Relaxed structures: MnRhSb

In MnRhSb, a fraction x of the Sb atoms was replaced by Bi. Every composition used one cell of 12 atoms with 4 of these sites, and the atoms and the lattice relaxed.

MnRhSb (F-43m), spin-polarized, relaxed in r2SCAN+rVV10:
{"group": "F-43m", "cell": {"a": 6.077}, "sites": [["Mn", "4a", 0, 0, 0], ["Rh", "4d", 0.25, 0.25, 0.75], ["Sb", "4b", 0, 0, 0.5]]}

MnRhSb (F-43m), spin-polarized, relaxed in HSE03:
{"group": "F-43m", "cell": {"a": 6.132}, "sites": [["Mn", "4a", 0, 0, 0], ["Rh", "4d", 0.25, 0.25, 0.75], ["Sb", "4b", 0, 0, 0.5]]}

MnRhSb (F-43m), spin-polarized, relaxed in HSE06:
{"group": "F-43m", "cell": {"a": 6.127}, "sites": [["Mn", "4a", 0, 0, 0], ["Rh", "4d", 0.25, 0.25, 0.75], ["Sb", "4b", 0, 0, 0.5]]}

Mn4Rh4BiSb3 (P-43m), spin-polarized, relaxed in r2SCAN+rVV10:
{"group": "P-43m", "cell": {"a": 6.115}, "sites": [["Bi", "1b", 0.5, 0.5, 0.5], ["Mn", "1a", 0, 0, 0], ["Mn", "3c", 0, 0.5, 0.5], ["Rh", "4e", 0.2442, 0.2442, 0.7558], ["Sb", "3d", 0, 0, 0.5]]}

Mn4Rh4BiSb3 (P-43m), spin-polarized, relaxed in HSE03:
{"group": "P-43m", "cell": {"a": 6.17}, "sites": [["Bi", "1b", 0.5, 0.5, 0.5], ["Mn", "1a", 0, 0, 0], ["Mn", "3c", 0, 0.5, 0.5], ["Rh", "4e", 0.2443, 0.2443, 0.7557], ["Sb", "3d", 0, 0, 0.5]]}

Mn4Rh4BiSb3 (P-43m), spin-polarized, relaxed in HSE06:
{"group": "P-43m", "cell": {"a": 6.164}, "sites": [["Bi", "1b", 0.5, 0.5, 0.5], ["Mn", "1a", 0, 0, 0], ["Mn", "3c", 0, 0.5, 0.5], ["Rh", "4e", 0.2443, 0.2443, 0.7557], ["Sb", "3d", 0, 0, 0.5]]}

Mn2Rh2BiSb (P-4m2), spin-polarized, relaxed in r2SCAN:
{"group": "P-4m2", "cell": {"a": 4.364, "c": 6.19}, "sites": [["Bi", "1d", 0, 0, 0.5], ["Mn", "1a", 0, 0, 0], ["Mn", "1c", 0.5, 0.5, 0.5], ["Rh", "2g", 0, 0.5, 0.2381], ["Sb", "1b", 0.5, 0.5, 0]]}

Mn2Rh2BiSb (P-4m2), spin-polarized, relaxed in PBEsol:
{"group": "P-4m2", "cell": {"a": 4.301, "c": 6.095}, "sites": [["Bi", "1d", 0, 0, 0.5], ["Mn", "1a", 0, 0, 0], ["Mn", "1c", 0.5, 0.5, 0.5], ["Rh", "2g", 0, 0.5, 0.238], ["Sb", "1b", 0.5, 0.5, 0]]}

Mn2Rh2BiSb (P-4m2), spin-polarized, relaxed in r2SCAN+rVV10:
{"group": "P-4m2", "cell": {"a": 4.347, "c": 6.163}, "sites": [["Bi", "1d", 0, 0, 0.5], ["Mn", "1a", 0, 0, 0], ["Mn", "1c", 0.5, 0.5, 0.5], ["Rh", "2g", 0, 0.5, 0.2383], ["Sb", "1b", 0.5, 0.5, 0]]}

Mn2Rh2BiSb (P-4m2), spin-polarized, relaxed in HSE03:
{"group": "P-4m2", "cell": {"a": 4.387, "c": 6.215}, "sites": [["Bi", "1d", 0, 0, 0.5], ["Mn", "1a", 0, 0, 0], ["Mn", "1c", 0.5, 0.5, 0.5], ["Rh", "2g", 0, 0.5, 0.238], ["Sb", "1b", 0.5, 0.5, 0]]}

Mn2Rh2BiSb (P-4m2), spin-polarized, relaxed in HSE06:
{"group": "P-4m2", "cell": {"a": 4.382, "c": 6.21}, "sites": [["Bi", "1d", 0, 0, 0.5], ["Mn", "1a", 0, 0, 0], ["Mn", "1c", 0.5, 0.5, 0.5], ["Rh", "2g", 0, 0.5, 0.2378], ["Sb", "1b", 0.5, 0.5, 0]]}

Mn4Rh4Bi3Sb (P-43m), spin-polarized, relaxed in PBEsol:
{"group": "P-43m", "cell": {"a": 6.126}, "sites": [["Bi", "3c", 0, 0.5, 0.5], ["Mn", "1b", 0.5, 0.5, 0.5], ["Mn", "3d", 0, 0, 0.5], ["Rh", "4e", 0.2441, 0.2441, 0.2441], ["Sb", "1a", 0, 0, 0]]}

Mn4Rh4Bi3Sb (P-43m), spin-polarized, relaxed in r2SCAN+rVV10:
{"group": "P-43m", "cell": {"a": 6.19}, "sites": [["Bi", "3c", 0, 0.5, 0.5], ["Mn", "1b", 0.5, 0.5, 0.5], ["Mn", "3d", 0, 0, 0.5], ["Rh", "4e", 0.244, 0.244, 0.244], ["Sb", "1a", 0, 0, 0]]}

Mn4Rh4Bi3Sb (P-43m), spin-polarized, relaxed in HSE03:
{"group": "P-43m", "cell": {"a": 6.247}, "sites": [["Bi", "3c", 0, 0.5, 0.5], ["Mn", "1b", 0.5, 0.5, 0.5], ["Mn", "3d", 0, 0, 0.5], ["Rh", "4e", 0.2436, 0.2436, 0.2436], ["Sb", "1a", 0, 0, 0]]}

Mn4Rh4Bi3Sb (P-43m), spin-polarized, relaxed in HSE06:
{"group": "P-43m", "cell": {"a": 6.24}, "sites": [["Bi", "3c", 0, 0.5, 0.5], ["Mn", "1b", 0.5, 0.5, 0.5], ["Mn", "3d", 0, 0, 0.5], ["Rh", "4e", 0.2436, 0.2436, 0.2436], ["Sb", "1a", 0, 0, 0]]}

MnRhBi (F-43m), spin-polarized, relaxed in r2SCAN:
{"group": "F-43m", "cell": {"a": 6.254}, "sites": [["Bi", "4b", 0, 0, 0.5], ["Mn", "4a", 0, 0, 0], ["Rh", "4d", 0.25, 0.25, 0.75]]}

MnRhBi (F-43m), spin-polarized, relaxed in PBEsol:
{"group": "F-43m", "cell": {"a": 6.167}, "sites": [["Bi", "4b", 0, 0, 0.5], ["Mn", "4a", 0, 0, 0], ["Rh", "4d", 0.25, 0.25, 0.75]]}

MnRhBi (F-43m), spin-polarized, relaxed in r2SCAN+rVV10:
{"group": "F-43m", "cell": {"a": 6.227}, "sites": [["Bi", "4b", 0, 0, 0.5], ["Mn", "4a", 0, 0, 0], ["Rh", "4d", 0.25, 0.25, 0.75]]}

MnRhBi (F-43m), spin-polarized, relaxed in HSE03:
{"group": "F-43m", "cell": {"a": 6.285}, "sites": [["Bi", "4b", 0, 0, 0.5], ["Mn", "4a", 0, 0, 0], ["Rh", "4d", 0.25, 0.25, 0.75]]}

MnRhBi (F-43m), spin-polarized, relaxed in HSE06:
{"group": "F-43m", "cell": {"a": 6.278}, "sites": [["Bi", "4b", 0, 0, 0.5], ["Mn", "4a", 0, 0, 0], ["Rh", "4d", 0.25, 0.25, 0.75]]}
